Relaxed structures: Hf2GaSb3

The amount of W in Hf2GaSb3 was varied, by putting it in place of one Hf atom in cells of 24 and 12 atoms. In each cell the atoms and the lattice relaxed.

Hf2GaSb3 (P-4m2), relaxed in PBE (CP2K):
{"group": "P-4m2", "cell": {"a": 3.959, "c": 8.713}, "sites": [["Ga", "1b", 0.5, 0.5, 0], ["Hf", "2g", 0, 0.5, 0.2603], ["Sb", "1a", 0, 0, 0], ["Sb", "2g", 0, 0.5, 0.6171]]}

W substituting for Hf in Hf2GaSb3 (P-4m2), 12.5% W, relaxed in r2SCAN (VASP):
24
Lattice="0 7.7933 0 -7.7786 0 0 3.8893 3.8966 8.585" pbc="T T T"
Ga -5.834 1.933 0.001
Ga -5.834 5.86 0.001
Hf -3.885 1.95 2.227
Hf -0.004 1.95 2.227
Hf -3.885 5.844 2.227
Hf -0.004 5.844 2.227
Sb -5.834 3.897 3.287
Sb -1.945 3.897 3.332
Sb -1.945 7.793 3.292
Sb -5.834 7.793 3.378
Sb -3.947 5.888 5.292
Sb 0.057 5.888 5.292
Sb -3.947 9.699 5.292
Sb 0.057 9.699 5.292
Hf 1.945 3.897 6.348
Hf -1.945 7.793 6.343
Hf -1.945 3.897 6.372
W 1.945 7.793 6.409
Ga 1.945 5.877 8.546
Ga 1.945 9.71 8.546
Sb 0.013 3.897 8.579
Sb 3.877 3.897 8.579
Sb -3.887 7.793 8.551
Sb -0.002 7.793 8.551

W substituting for Hf in Hf2GaSb3 (P-4m2), 12.5% W, relaxed in PBEsol (VASP):
24
Lattice="0 7.7357 0 -7.7216 0 0 3.8608 3.8678 8.5043" pbc="T T T"
Ga -5.791 1.922 0.001
Ga -5.791 5.813 0.001
Hf -3.856 1.935 2.203
Hf -0.004 1.935 2.203
Hf -3.856 5.801 2.203
Hf -0.004 5.801 2.203
Sb -5.791 3.868 3.261
Sb -1.93 3.868 3.3
Sb -5.791 7.736 3.344
Sb -1.93 7.736 3.267
Sb -3.914 5.842 5.239
Sb 0.053 5.842 5.239
Sb -3.914 9.63 5.239
Sb 0.053 9.63 5.239
Hf -1.93 3.868 6.31
Hf 1.93 3.868 6.292
Hf -1.93 7.736 6.287
W 1.93 7.736 6.346
Sb 0.012 3.868 8.499
Sb 3.849 3.868 8.499
Ga 1.93 5.829 8.469
Sb -3.861 7.736 8.472
Sb 0 7.736 8.472
Ga 1.93 9.642 8.469

W substituting for Hf in Hf2GaSb3 (P-4m2), 12.5% W, relaxed in PBE (CP2K):
24
Lattice="0 7.896 0 -7.8796 0 0 3.9398 3.948 8.6354" pbc="T T T"
Ga -5.91 1.959 0.002
Ga -5.91 5.937 0.002
Hf -3.935 1.975 2.244
Hf -0.005 1.975 2.244
Hf -3.935 5.921 2.244
Hf -0.005 5.921 2.244
Sb -5.91 3.948 3.295
Sb -1.97 3.948 3.346
Sb -1.97 7.896 3.306
Sb -5.91 7.896 3.392
Sb -3.996 5.965 5.33
Sb 0.057 5.965 5.33
Sb -3.996 9.826 5.33
Sb 0.057 9.826 5.33
Hf -1.97 3.948 6.409
Hf 1.97 3.948 6.383
Hf -1.97 7.896 6.383
W 1.97 7.896 6.446
Sb 0.011 3.948 8.632
Sb 3.929 3.948 8.632
Ga 1.97 5.947 8.58
Sb -3.942 7.896 8.605
Sb 0.002 7.896 8.605
Ga 1.97 9.845 8.58

W substituting for Hf in Hf2GaSb3 (P-4m2), 25% W, relaxed in r2SCAN (VASP):
12
Lattice="-3.8712 3.8917 0 3.8712 3.8917 0 0 -3.8917 -8.4937" pbc="T T T"
Hf 0 -1.946 -6.3
Hf 0 1.946 -6.3
Sb 1.936 0 -5.234
Sb -1.936 0 -5.119
Sb 0 1.946 -3.262
Sb 0 5.838 -3.262
Hf -1.936 3.892 -2.22
W 1.936 3.892 -2.136
Sb 0.004 0 -0.035
Ga 1.936 1.983 -0.037
Sb -0.004 3.892 -0.035
Ga 1.936 5.8 -0.037

W substituting for Hf in Hf2GaSb3 (P-4m2), 25% W, relaxed in PBEsol (VASP):
12
Lattice="-3.841 3.8612 0 3.841 3.8612 0 0 -3.8612 -8.4284" pbc="T T T"
Hf 0 -1.931 -6.254
Hf 0 1.931 -6.254
Sb 1.92 0 -5.188
Sb -1.92 0 -5.082
Sb 0 1.931 -3.239
Sb 0 5.792 -3.239
Hf -1.92 3.861 -2.199
W 1.92 3.861 -2.123
Sb 0.003 0 -0.031
Ga 1.92 1.963 -0.037
Sb -0.003 3.861 -0.031
Ga 1.92 5.759 -0.037

W substituting for Hf in Hf2GaSb3 (P-4m2), 25% W, relaxed in PBE (CP2K):
12
Lattice="-3.9227 3.9429 0 3.9227 3.9429 0 0 -3.9429 -8.5485" pbc="T T T"
Hf 0 -1.971 -6.337
Hf 0 1.971 -6.337
Sb 1.961 0 -5.287
Sb -1.961 0 -5.161
Sb 0 1.971 -3.268
Sb 0 5.914 -3.268
Hf -1.961 3.943 -2.238
W 1.961 3.943 -2.148
Sb 0.012 0 -0.033
Ga 1.961 2.02 -0.043
Sb -0.012 3.943 -0.033
Ga 1.961 5.865 -0.043
